Relaxed structures: SnGe3S2Se2

One point defect at a time was put into SnGe3S2Se2: Ge-on-Sn antisite (3-fold site); Li interstitial. The perfect cell has 32 atoms. Its lattice was held, and the atoms relaxed.

SnGe3S2Se2 (Cm), relaxed in r2SCAN+rVV10:
{"group": "Cm", "cell": {"a": 8.955, "b": 7.604, "c": 11.019, "beta": 90.21}, "sites": [["Ge", "2a", 0.1834, 0, 0.3622], ["Ge", "2a", 0.3057, 0, 0.8694], ["Ge", "4b", 0.0642, 0.2563, 0.633], ["Ge", "4b", 0.4394, 0.2568, 0.1212], ["S", "2a", 0.1169, 0, 0.148], ["S", "2a", 0.3873, 0, 0.6583], ["S", "4b", 0.1268, 0.237, 0.845], ["Se", "2a", 0.1236, 0.5, 0.1393], ["Se", "2a", 0.3775, 0.5, 0.6436], ["Se", "4b", 0.378, 0.2413, 0.3461], ["Sn", "2a", 0.1738, 0.5, 0.3951], ["Sn", "2a", 0.315, 0.5, 0.8935]]}

SnGe3S2Se2 (Cm), relaxed in rVV10:
{"group": "Cm", "cell": {"a": 8.944, "b": 7.86, "c": 11.29, "beta": 90.17}, "sites": [["Ge", "2a", 0.1844, 0, 0.3604], ["Ge", "2a", 0.3031, 0, 0.8687], ["Ge", "4b", 0.0624, 0.2577, 0.6353], ["Ge", "4b", 0.4417, 0.2575, 0.1223], ["S", "2a", 0.1243, 0, 0.1461], ["S", "2a", 0.3798, 0, 0.6569], ["S", "4b", 0.1199, 0.2375, 0.8474], ["Se", "2a", 0.1293, 0.5, 0.1377], ["Se", "2a", 0.372, 0.5, 0.6409], ["Se", "4b", 0.3846, 0.2416, 0.348], ["Sn", "2a", 0.1768, 0.5, 0.3929], ["Sn", "2a", 0.3128, 0.5, 0.8902]]}

A neutral Ge-on-Sn antisite (3-fold site) in SnGe3S2Se2 (Cm), 32-atom cell, relaxed in r2SCAN+rVV10:
32
Lattice="0 7.6039 0 8.9548 0 -0.0162 -4.4576 -3.802 -11.0106" pbc="T T T"
Sn 1.688 0 -9.886
Ge -2.768 0 -9.591
Ge -2.723 3.802 -9.643
Ge 1.763 3.802 -9.614
S 3.369 -1.998 -9.354
S 3.369 1.998 -9.354
S -1.19 -1.877 -9.307
S -1.19 1.877 -9.307
S 5.485 0 -7.283
S 1.03 3.802 -7.276
Se 5.594 3.802 -7.16
Se 1.092 0 -7.134
Ge -0.561 -1.958 -6.978
Ge 3.902 -1.854 -7.02
Ge 3.902 1.854 -7.02
Ge -0.561 1.958 -6.978
Sn 2.94 0 -4.324
Sn -1.516 3.802 -4.316
Ge 7.332 0 -3.995
Ge 2.837 3.802 -3.99
Se 5.588 1.84 -3.833
Se 1.103 1.963 -3.795
Se 1.103 5.641 -3.795
Se 5.588 5.764 -3.833
S 7.913 0 -1.635
S 3.435 3.802 -1.637
Se 3.36 0 -1.537
Se 7.867 3.802 -1.54
Ge 5.016 1.944 -1.355
Ge 5.016 5.66 -1.355
Ge 0.561 1.833 -1.299
Ge 0.561 5.771 -1.299

A neutral Ge-on-Sn antisite (3-fold site) in SnGe3S2Se2 (Cm), 32-atom cell, relaxed in rVV10:
32
Lattice="0 7.86 0 8.9443 0 -0.0139 -4.4557 -3.93 -11.2826" pbc="T T T"
Sn 1.711 0 -10.084
Ge -2.688 3.93 -9.872
Ge -2.734 0 -9.812
Ge 1.795 3.93 -9.841
S 3.435 -2.06 -9.609
S -1.119 -1.944 -9.567
S -1.119 1.944 -9.567
S 3.435 2.06 -9.609
S 5.556 0 -7.439
S 1.106 3.93 -7.438
Se 1.149 0 -7.273
Se 5.643 3.93 -7.31
Ge -0.536 -2.036 -7.177
Ge 3.923 -1.907 -7.214
Ge 3.923 1.907 -7.214
Ge -0.536 2.036 -7.177
Sn 2.9 0 -4.41
Sn -1.56 3.93 -4.407
Ge 7.301 0 -4.069
Ge 2.814 3.93 -4.068
Se 5.508 1.902 -3.941
Se 1.031 2.028 -3.915
Se 1.031 5.832 -3.915
Se 5.508 5.958 -3.941
S 3.353 3.93 -1.65
S 7.833 0 -1.649
Se 7.798 3.93 -1.565
Se 3.285 0 -1.543
Ge 4.975 2.017 -1.391
Ge 4.975 5.843 -1.391
Ge 0.533 1.89 -1.35
Ge 0.533 5.97 -1.35

A neutral Li interstitial in SnGe3S2Se2 (Cm), 32-atom cell, relaxed in r2SCAN+rVV10:
33
Lattice="0 7.6039 0 8.9548 0 -0.0162 -4.4576 -3.802 -11.0106" pbc="T T T"
Sn 1.623 -0.038 -9.87
Sn -2.975 3.828 -9.741
Ge 1.728 3.736 -9.609
Ge -2.82 -0.098 -9.464
S 3.325 -2.047 -9.351
S 3.353 1.943 -9.35
S -1.175 -1.861 -9.287
S -1.239 1.755 -9.193
S 1.041 3.749 -7.261
S 5.425 -0.072 -7.205
Se 1.147 -0.071 -7.116
Se 5.526 3.749 -7.069
Ge -0.558 -2.01 -6.964
Ge 3.807 -1.923 -6.971
Ge 3.835 1.8 -6.986
Ge -0.505 1.882 -6.877
Sn 3.031 -0.053 -4.396
Sn -1.424 3.734 -4.447
Ge -1.545 -0.01 -4.143
Ge 2.888 3.774 -4.137
Se 5.684 5.731 -4.013
Se 5.648 1.788 -3.892
Se 1.174 1.916 -3.851
Se 1.122 5.595 -3.896
S 3.644 3.756 -1.793
S 7.926 -0.041 -1.732
Se 3.505 -0.059 -1.608
Se 7.831 3.743 -1.594
Ge 5.338 5.619 -1.554
Ge 0.439 5.71 -1.465
Ge 0.61 1.801 -1.373
Ge 5.183 1.875 -1.39
Li 2.74 5.435 -0.447

A neutral Li interstitial in SnGe3S2Se2 (Cm), 32-atom cell, relaxed in rVV10:
33
Lattice="0 7.86 0 8.9443 0 -0.0139 -4.4557 -3.93 -11.2826" pbc="T T T"
Sn 1.609 -0.037 -10.074
Sn -2.954 3.952 -9.971
Ge 1.726 3.856 -9.829
Ge -2.815 -0.118 -9.701
S 3.355 -2.116 -9.603
S 3.389 2.001 -9.599
S -1.12 -1.93 -9.55
S -1.186 1.802 -9.479
S 5.486 -0.079 -7.371
S 1.086 3.871 -7.424
Se 1.171 -0.077 -7.26
Ge -0.564 -2.092 -7.167
Ge 3.819 -1.988 -7.172
Ge 3.852 1.846 -7.185
Se 5.573 3.864 -7.227
Ge -0.513 1.954 -7.087
Sn 3.009 -0.057 -4.476
Sn -1.441 3.848 -4.528
Ge -1.547 0.002 -4.227
Ge 2.893 3.912 -4.205
Se 5.626 5.924 -4.137
Se 5.582 1.853 -3.982
Se 1.128 1.984 -3.959
Se 1.073 5.788 -3.988
S 7.859 -0.049 -1.755
S 3.572 3.886 -1.797
Se 3.437 -0.046 -1.619
Se 7.785 3.876 -1.613
Ge 5.348 5.819 -1.624
Ge 0.418 5.914 -1.49
Ge 0.609 1.852 -1.422
Ge 5.147 1.954 -1.415
Li 2.778 5.641 -0.463
